Relaxed structures: SnGeSi6O16

Biaxial strain was applied to SnGeSi6O16 in the (010) plane. Positive strain is tensile. Indices refer to the conventional cell of the ordered crystal (C2). The atoms and the rest of the lattice relaxed, so that the only stress is the imposed one.

SnGeSi6O16 (C2), relaxed in PBEsol (GPAW):
{"group": "C2", "cell": {"a": 15.872, "b": 7.135, "c": 7.161, "beta": 116.52}, "sites": [["Ge", "2b", 0, 0.4388, 0.5], ["O", "4c", 0.0257, 0.2945, 0.3314], ["O", "4c", 0.0321, 0.7888, 0.8242], ["O", "4c", 0.1041, 0.5669, 0.6406], ["O", "4c", 0.1135, 0.088, 0.1687], ["O", "4c", 0.1587, 0.4494, 0.2451], ["O", "4c", 0.1651, 0.9178, 0.7205], ["O", "4c", 0.2118, 0.2115, 0.5608], ["O", "4c", 0.2154, 0.6777, 0.032], ["Si", "4c", 0.1283, 0.2615, 0.3302], ["Si", "4c", 0.1293, 0.7394, 0.8091], ["Si", "4c", 0.2494, 0.5602, 0.2486], ["Sn", "2a", 0, 0.9498, 0]]}

SnGeSi6O16 (C2), -2% biaxial strain in the (010) plane, relaxed in PBEsol (GPAW):
{"group": "C2", "cell": {"a": 15.546, "b": 7.157, "c": 7.015, "beta": 116.52}, "sites": [["Ge", "2b", 0, 0.435, 0.5], ["O", "4c", 0.0234, 0.2893, 0.325], ["O", "4c", 0.0298, 0.7815, 0.8182], ["O", "4c", 0.1065, 0.5646, 0.6347], ["O", "4c", 0.1157, 0.0868, 0.1619], ["O", "4c", 0.1555, 0.4515, 0.2324], ["O", "4c", 0.1617, 0.9218, 0.7095], ["O", "4c", 0.2149, 0.2157, 0.5576], ["O", "4c", 0.2193, 0.6833, 0.0297], ["Si", "4c", 0.1283, 0.2617, 0.3225], ["Si", "4c", 0.1296, 0.7393, 0.8023], ["Si", "4c", 0.2497, 0.5645, 0.2485], ["Sn", "2a", 0, 0.9448, 0]]}

SnGeSi6O16 (C2), -1% biaxial strain in the (010) plane, relaxed in PBEsol (GPAW):
{"group": "C2", "cell": {"a": 15.705, "b": 7.144, "c": 7.086, "beta": 116.52}, "sites": [["Ge", "2b", 0, 0.4368, 0.5], ["O", "4c", 0.0245, 0.2917, 0.328], ["O", "4c", 0.0309, 0.7849, 0.821], ["O", "4c", 0.1053, 0.5657, 0.6375], ["O", "4c", 0.1146, 0.0874, 0.1653], ["O", "4c", 0.157, 0.4506, 0.2385], ["O", "4c", 0.1633, 0.9199, 0.7147], ["O", "4c", 0.2134, 0.2138, 0.5592], ["O", "4c", 0.2174, 0.6806, 0.0307], ["Si", "4c", 0.1283, 0.2616, 0.3263], ["Si", "4c", 0.1294, 0.7393, 0.8055], ["Si", "4c", 0.2495, 0.5625, 0.2486], ["Sn", "2a", 0, 0.9471, 0]]}

SnGeSi6O16 (C2), +1% biaxial strain in the (010) plane, relaxed in PBEsol (GPAW):
{"group": "C2", "cell": {"a": 16.022, "b": 7.126, "c": 7.229, "beta": 116.52}, "sites": [["Ge", "2a", 0, 0.9408, 0], ["O", "4c", 0.0268, 0.7972, 0.8344], ["O", "4c", 0.0331, 0.2926, 0.3267], ["O", "4c", 0.103, 0.0682, 0.1433], ["O", "4c", 0.1125, 0.5886, 0.6719], ["O", "4c", 0.1604, 0.9481, 0.7511], ["O", "4c", 0.1667, 0.4158, 0.226], ["O", "4c", 0.2104, 0.7092, 0.0624], ["O", "4c", 0.2134, 0.175, 0.5332], ["Si", "4c", 0.1284, 0.7613, 0.8338], ["Si", "4c", 0.1292, 0.2395, 0.3122], ["Si", "4c", 0.2492, 0.058, 0.7487], ["Sn", "2b", 0, 0.4521, 0.5]]}

SnGeSi6O16 (C2), +2% biaxial strain in the (010) plane, relaxed in PBEsol (GPAW):
{"group": "C2", "cell": {"a": 16.181, "b": 7.131, "c": 7.301, "beta": 116.52}, "sites": [["Ge", "2a", 0, 0.9436, 0], ["O", "4c", 0.0278, 0.801, 0.8374], ["O", "4c", 0.0341, 0.2974, 0.3294], ["O", "4c", 0.1016, 0.0703, 0.146], ["O", "4c", 0.1111, 0.5901, 0.6748], ["O", "4c", 0.1625, 0.9462, 0.759], ["O", "4c", 0.1688, 0.4131, 0.2332], ["O", "4c", 0.2082, 0.7058, 0.0643], ["O", "4c", 0.2107, 0.1713, 0.5348], ["Si", "4c", 0.1283, 0.7611, 0.8377], ["Si", "4c", 0.1289, 0.2396, 0.3158], ["Si", "4c", 0.2491, 0.055, 0.7488], ["Sn", "2b", 0, 0.4552, 0.5]]}

SnGeSi6O16 (C2), +2% biaxial strain in the (010) plane, other dimensions held, relaxed in PBEsol (GPAW):
{"group": "C2", "cell": {"a": 16.181, "b": 7.132, "c": 7.301, "beta": 116.52}, "sites": [["Ge", "2a", 0, 0.9436, 0], ["O", "4c", 0.028, 0.8009, 0.8377], ["O", "4c", 0.0343, 0.2971, 0.3297], ["O", "4c", 0.1016, 0.0702, 0.1462], ["O", "4c", 0.1111, 0.5899, 0.6749], ["O", "4c", 0.1625, 0.9461, 0.7584], ["O", "4c", 0.1687, 0.4132, 0.2328], ["O", "4c", 0.2084, 0.7059, 0.0642], ["O", "4c", 0.211, 0.1715, 0.5348], ["Si", "4c", 0.1284, 0.7611, 0.8377], ["Si", "4c", 0.129, 0.2396, 0.3158], ["Si", "4c", 0.2491, 0.0551, 0.7488], ["Sn", "2b", 0, 0.4551, 0.5]]}
